Relaxed structures: Sc4CoNi3

Films of Sc4CoNi3 with (110) faces were cut to different thicknesses. Each has the bulk's composition, and bare surfaces. The in-plane lattice was held at the bulk's, and all atoms relaxed.

Sc4CoNi3 (P4/mmm), spin-polarized, relaxed in r2SCAN (doubtful):
{"group": "P4/mmm", "cell": {"a": 3.171, "c": 12.423}, "sites": [["Co", "1c", 0.5, 0.5, 0], ["Ni", "1d", 0.5, 0.5, 0.5], ["Ni", "2h", 0.5, 0.5, 0.2533], ["Sc", "2g", 0, 0, 0.1244], ["Sc", "2g", 0, 0, 0.3755]]}

The (110) surface of Sc4CoNi3 (P4/mmm), 4.4 Å film, spin-polarized, relaxed in PBEsol:
16
Lattice="12.4793 0 0 0 4.3947 0 0 0 15.1974" pbc="T T F"
Sc 1.516 2.197 6.429
Sc 4.672 2.197 6.421
Sc 7.807 2.197 6.421
Sc 10.963 2.197 6.429
Co 0 0 6.883
Ni 3.127 0 6.858
Ni 6.24 0 6.859
Ni 9.352 0 6.858
Co 0 2.197 8.315
Ni 3.127 2.197 8.34
Ni 6.24 2.197 8.339
Ni 9.352 2.197 8.34
Sc 1.516 0 8.769
Sc 4.672 0 8.777
Sc 7.807 0 8.777
Sc 10.963 0 8.769

The (110) surface of Sc4CoNi3 (P4/mmm), 4.4 Å film, spin-polarized, relaxed in r2SCAN:
16
Lattice="12.4197 0 0 0 4.4857 0 0 0 15.1974" pbc="T T F"
Sc 1.524 2.243 6.429
Sc 4.657 2.243 6.424
Sc 7.763 2.243 6.424
Sc 10.896 2.243 6.429
Co 0 0 6.761
Ni 3.115 0 6.827
Ni 6.21 0 6.826
Ni 9.304 0 6.827
Co 0 2.243 8.436
Ni 3.115 2.243 8.37
Ni 6.21 2.243 8.372
Ni 9.304 2.243 8.37
Sc 1.524 0 8.768
Sc 4.657 0 8.773
Sc 7.763 0 8.773
Sc 10.896 0 8.768

The (110) surface of Sc4CoNi3 (P4/mmm), 6.6 Å film, spin-polarized, relaxed in PBEsol:
24
Lattice="12.4793 0 0 0 4.3947 0 0 0 17.3948" pbc="T T F"
Sc 1.515 2.197 6.493
Sc 4.678 2.197 6.471
Sc 7.801 2.197 6.471
Sc 10.965 2.197 6.493
Co 0 0 6.726
Ni 3.113 0 6.719
Ni 6.24 0 6.722
Ni 9.366 0 6.719
Sc 1.509 0 8.697
Sc 4.67 0 8.697
Sc 7.809 0 8.697
Sc 10.97 0 8.697
Co 0 2.197 8.697
Ni 3.119 2.197 8.697
Ni 6.24 2.197 8.697
Ni 9.361 2.197 8.697
Co 0 0 10.669
Ni 3.113 0 10.676
Ni 6.24 0 10.673
Ni 9.366 0 10.676
Sc 1.515 2.197 10.902
Sc 4.678 2.197 10.924
Sc 7.801 2.197 10.924
Sc 10.965 2.197 10.902

The (110) surface of Sc4CoNi3 (P4/mmm), 6.6 Å film, spin-polarized, relaxed in r2SCAN (doubtful):
24
Lattice="12.4197 0 0 0 4.4857 0 0 0 17.3948" pbc="T T F"
Sc 4.666 2.243 6.433
Sc 7.754 2.243 6.433
Sc 1.561 2.243 6.464
Sc 10.859 2.243 6.464
Co 0 0 6.61
Ni 3.128 0 6.685
Ni 6.21 0 6.684
Ni 9.292 0 6.685
Sc 1.543 0 8.697
Sc 4.663 0 8.697
Sc 7.757 0 8.697
Sc 10.877 0 8.697
Co 0 2.243 8.697
Ni 3.155 2.243 8.697
Ni 6.21 2.243 8.697
Ni 9.265 2.243 8.697
Ni 3.128 0 10.71
Ni 6.21 0 10.711
Ni 9.292 0 10.71
Co 0 0 10.785
Sc 1.561 2.243 10.931
Sc 10.859 2.243 10.931
Sc 4.666 2.243 10.961
Sc 7.754 2.243 10.961

The (110) surface of Sc4CoNi3 (P4/mmm), 8.8 Å film, spin-polarized, relaxed in PBEsol:
32
Lattice="12.4793 0 0 0 4.3947 0 0 0 19.5923" pbc="T T F"
Sc 4.665 2.197 6.44
Sc 7.814 2.197 6.44
Sc 1.503 2.197 6.465
Sc 10.976 2.197 6.465
Co 0 0 6.791
Ni 3.118 0 6.772
Ni 6.24 0 6.782
Ni 9.361 0 6.772
Co 0 2.197 8.623
Ni 3.116 2.197 8.565
Ni 6.24 2.197 8.559
Ni 9.363 2.197 8.565
Sc 1.514 0 8.733
Sc 4.665 0 8.734
Sc 7.815 0 8.734
Sc 10.965 0 8.733
Sc 1.514 2.197 10.859
Sc 4.665 2.197 10.858
Sc 7.815 2.197 10.858
Sc 10.965 2.197 10.859
Co 0 0 10.969
Ni 3.116 0 11.027
Ni 6.24 0 11.033
Ni 9.363 0 11.027
Co 0 2.197 12.801
Ni 3.118 2.197 12.82
Ni 6.24 2.197 12.811
Ni 9.361 2.197 12.82
Sc 1.503 0 13.128
Sc 10.976 0 13.128
Sc 4.665 0 13.152
Sc 7.814 0 13.152

The (110) surface of Sc4CoNi3 (P4/mmm), 8.8 Å film, spin-polarized, relaxed in r2SCAN (doubtful):
32
Lattice="12.4197 0 0 0 4.4857 0 0 0 19.5923" pbc="T T F"
Sc 1.553 2.243 6.418
Sc 4.657 2.243 6.386
Sc 7.763 2.243 6.386
Sc 10.866 2.243 6.418
Co 0 0 6.636
Ni 3.131 0 6.706
Ni 6.21 0 6.706
Ni 9.289 0 6.706
Ni 6.21 2.243 8.542
Co 0 2.243 8.617
Ni 3.153 2.243 8.568
Ni 9.267 2.243 8.568
Sc 1.541 0 8.705
Sc 4.659 0 8.708
Sc 7.76 0 8.708
Sc 10.879 0 8.705
Sc 1.541 2.243 10.887
Sc 4.659 2.243 10.884
Sc 7.76 2.243 10.884
Sc 10.879 2.243 10.887
Co 0 0 10.975
Ni 3.153 0 11.024
Ni 9.267 0 11.024
Ni 6.21 0 11.05
Ni 3.131 2.243 12.886
Ni 6.21 2.243 12.886
Ni 9.289 2.243 12.886
Co 0 2.243 12.957
Sc 1.553 0 13.174
Sc 4.657 0 13.207
Sc 7.763 0 13.207
Sc 10.866 0 13.174

The (110) surface of Sc4CoNi3 (P4/mmm), 11.0 Å film, spin-polarized, relaxed in PBEsol:
40
Lattice="12.4793 0 0 0 4.3947 0 0 0 21.7897" pbc="T T F"
Sc 4.665 2.197 6.446
Sc 7.815 2.197 6.446
Sc 1.499 2.197 6.475
Sc 10.98 2.197 6.475
Co 0 0 6.779
Ni 3.108 0 6.753
Ni 6.24 0 6.756
Ni 9.371 0 6.753
Ni 3.114 2.197 8.63
Ni 6.24 2.197 8.592
Ni 9.365 2.197 8.63
Sc 1.513 0 8.722
Sc 4.668 0 8.711
Sc 7.811 0 8.711
Sc 10.967 0 8.722
Co 0 2.197 8.691
Co 0 0 10.895
Ni 3.12 0 10.895
Ni 6.24 0 10.895
Ni 9.359 0 10.895
Sc 1.521 2.197 10.895
Sc 4.672 2.197 10.895
Sc 7.807 2.197 10.895
Sc 10.958 2.197 10.895
Sc 1.513 0 13.068
Sc 4.668 0 13.078
Sc 7.811 0 13.078
Sc 10.967 0 13.068
Co 0 2.197 13.098
Ni 3.114 2.197 13.16
Ni 6.24 2.197 13.197
Ni 9.365 2.197 13.16
Co 0 0 15.01
Ni 3.108 0 15.036
Ni 6.24 0 15.033
Ni 9.371 0 15.036
Sc 1.499 2.197 15.315
Sc 4.665 2.197 15.344
Sc 7.815 2.197 15.344
Sc 10.98 2.197 15.315

The (110) surface of Sc4CoNi3 (P4/mmm), 11.0 Å film, spin-polarized, relaxed in r2SCAN (doubtful):
40
Lattice="12.4197 0 0 0 4.4857 0 0 0 21.7897" pbc="T T F"
Sc 1.557 2.243 6.398
Sc 4.66 2.243 6.37
Sc 7.76 2.243 6.37
Sc 10.863 2.243 6.398
Co 0 0 6.585
Ni 3.124 0 6.662
Ni 6.21 0 6.661
Ni 9.296 0 6.662
Co 0 2.243 8.62
Ni 3.15 2.243 8.584
Ni 6.21 2.243 8.569
Ni 9.269 2.243 8.584
Sc 1.541 0 8.668
Sc 4.659 0 8.666
Sc 7.76 0 8.666
Sc 10.879 0 8.668
Co 0 0 10.895
Ni 3.143 0 10.895
Ni 6.21 0 10.895
Ni 9.277 0 10.895
Sc 1.54 2.243 10.895
Sc 4.657 2.243 10.895
Sc 7.763 2.243 10.895
Sc 10.88 2.243 10.895
Sc 1.541 0 13.122
Sc 4.659 0 13.124
Sc 7.76 0 13.124
Sc 10.879 0 13.122
Co 0 2.243 13.17
Ni 3.15 2.243 13.205
Ni 6.21 2.243 13.221
Ni 9.269 2.243 13.205
Ni 3.124 0 15.127
Ni 6.21 0 15.128
Ni 9.296 0 15.127
Co 0 0 15.204
Sc 1.557 2.243 15.391
Sc 4.66 2.243 15.419
Sc 7.76 2.243 15.419
Sc 10.863 2.243 15.391
